Relaxed structures: Cd2In2O5

In Cd2In2O5, every In atom was replaced by Al, Sc or Ga. Each began in the structure of Cd2In2O5, and the atoms and the lattice relaxed within its symmetry.

Cd2Al2O5 (R3m), relaxed in r2SCAN:
{"group": "R3m", "cell": {"a": 3.162, "c": 36.41}, "sites": [["Al", "3a", 0, 0, 0.4201], ["Al", "3a", 0, 0, 0.5867], ["Cd", "3a", 0, 0, 0.0017], ["Cd", "3a", 0, 0, 0.8384], ["O", "3a", 0, 0, 0.0622], ["O", "3a", 0, 0, 0.5347], ["O", "3a", 0, 0, 0.6388], ["O", "3a", 0, 0, 0.7779], ["O", "3a", 0, 0, 0.9201]]}

Cd2Al2O5 (R3m), relaxed in PBEsol:
{"group": "R3m", "cell": {"a": 3.166, "c": 36.308}, "sites": [["Al", "3a", 0, 0, 0.4133], ["Al", "3a", 0, 0, 0.5799], ["Cd", "3a", 0, 0, 0.1618], ["Cd", "3a", 0, 0, 0.9981], ["O", "3a", 0, 0, 0.0799], ["O", "3a", 0, 0, 0.2221], ["O", "3a", 0, 0, 0.361], ["O", "3a", 0, 0, 0.4656], ["O", "3a", 0, 0, 0.9378]]}

Cd2Al2O5 (R3m), relaxed in HSE06:
{"group": "R3m", "cell": {"a": 3.172, "c": 36.206}, "sites": [["Al", "3a", 0, 0, 0.4201], ["Al", "3a", 0, 0, 0.5867], ["Cd", "3a", 0, 0, 0.0014], ["Cd", "3a", 0, 0, 0.8387], ["O", "3a", 0, 0, 0.0621], ["O", "3a", 0, 0, 0.5344], ["O", "3a", 0, 0, 0.639], ["O", "3a", 0, 0, 0.778], ["O", "3a", 0, 0, 0.92]]}

Cd2Sc2O5 (R3m), relaxed in PBEsol:
{"group": "R3m", "cell": {"a": 3.423, "c": 36.592}, "sites": [["Cd", "3a", 0, 0, 0.1612], ["Cd", "3a", 0, 0, 0.9987], ["O", "3a", 0, 0, 0.08], ["O", "3a", 0, 0, 0.2208], ["O", "3a", 0, 0, 0.3559], ["O", "3a", 0, 0, 0.4707], ["O", "3a", 0, 0, 0.939], ["Sc", "3a", 0, 0, 0.4133], ["Sc", "3a", 0, 0, 0.5799]]}

Cd2Sc2O5 (R3m), relaxed in HSE06:
{"group": "R3m", "cell": {"a": 3.441, "c": 36.627}, "sites": [["Cd", "3a", 0, 0, 0.0008], ["Cd", "3a", 0, 0, 0.8394], ["O", "3a", 0, 0, 0.0607], ["O", "3a", 0, 0, 0.5292], ["O", "3a", 0, 0, 0.6441], ["O", "3a", 0, 0, 0.7795], ["O", "3a", 0, 0, 0.92], ["Sc", "3a", 0, 0, 0.4202], ["Sc", "3a", 0, 0, 0.5867]]}

Cd2Ga2O5 (R3m), relaxed in PBEsol:
{"group": "R3m", "cell": {"a": 3.279, "c": 36.287}, "sites": [["Cd", "3a", 0, 0, 0.161], ["Cd", "3a", 0, 0, 0.9988], ["Ga", "3a", 0, 0, 0.4133], ["Ga", "3a", 0, 0, 0.5799], ["O", "3a", 0, 0, 0.08], ["O", "3a", 0, 0, 0.2213], ["O", "3a", 0, 0, 0.359], ["O", "3a", 0, 0, 0.4676], ["O", "3a", 0, 0, 0.9386]]}

Cd2Ga2O5 (R3m), relaxed in HSE06:
{"group": "R3m", "cell": {"a": 3.282, "c": 36.272}, "sites": [["Cd", "3a", 0, 0, 0.0008], ["Cd", "3a", 0, 0, 0.8394], ["Ga", "3a", 0, 0, 0.4201], ["Ga", "3a", 0, 0, 0.5867], ["O", "3a", 0, 0, 0.0614], ["O", "3a", 0, 0, 0.5324], ["O", "3a", 0, 0, 0.641], ["O", "3a", 0, 0, 0.7787], ["O", "3a", 0, 0, 0.92]]}

Cd2Ga2O5 (R3m), held on the lattice of Cd2In2O5, relaxed in r2SCAN:
{"group": "R3m", "cell": {"a": 3.543, "c": 36.465}, "sites": [["Cd", "3a", 0, 0, 0.8428], ["Cd", "3a", 0, 0, 0.9974], ["Ga", "3a", 0, 0, 0.4201], ["Ga", "3a", 0, 0, 0.5867], ["O", "3a", 0, 0, 0.0611], ["O", "3a", 0, 0, 0.5326], ["O", "3a", 0, 0, 0.6408], ["O", "3a", 0, 0, 0.779], ["O", "3a", 0, 0, 0.92]]}

Cd2Ga2O5 (R3m), held on the lattice of Cd2In2O5, relaxed in PBEsol:
{"group": "R3m", "cell": {"a": 3.542, "c": 36.301}, "sites": [["Cd", "3a", 0, 0, 0.0024], ["Cd", "3a", 0, 0, 0.1575], ["Ga", "3a", 0, 0, 0.4133], ["Ga", "3a", 0, 0, 0.5799], ["O", "3a", 0, 0, 0.08], ["O", "3a", 0, 0, 0.2209], ["O", "3a", 0, 0, 0.3588], ["O", "3a", 0, 0, 0.4678], ["O", "3a", 0, 0, 0.9389]]}

Cd2Ga2O5 (R3m), held on the lattice of Cd2In2O5, relaxed in HSE06:
{"group": "R3m", "cell": {"a": 3.536, "c": 36.496}, "sites": [["Cd", "3a", 0, 0, 0.0027], ["Cd", "3a", 0, 0, 0.1572], ["Ga", "3a", 0, 0, 0.4133], ["Ga", "3a", 0, 0, 0.5799], ["O", "3a", 0, 0, 0.08], ["O", "3a", 0, 0, 0.221], ["O", "3a", 0, 0, 0.3591], ["O", "3a", 0, 0, 0.4676], ["O", "3a", 0, 0, 0.9389]]}
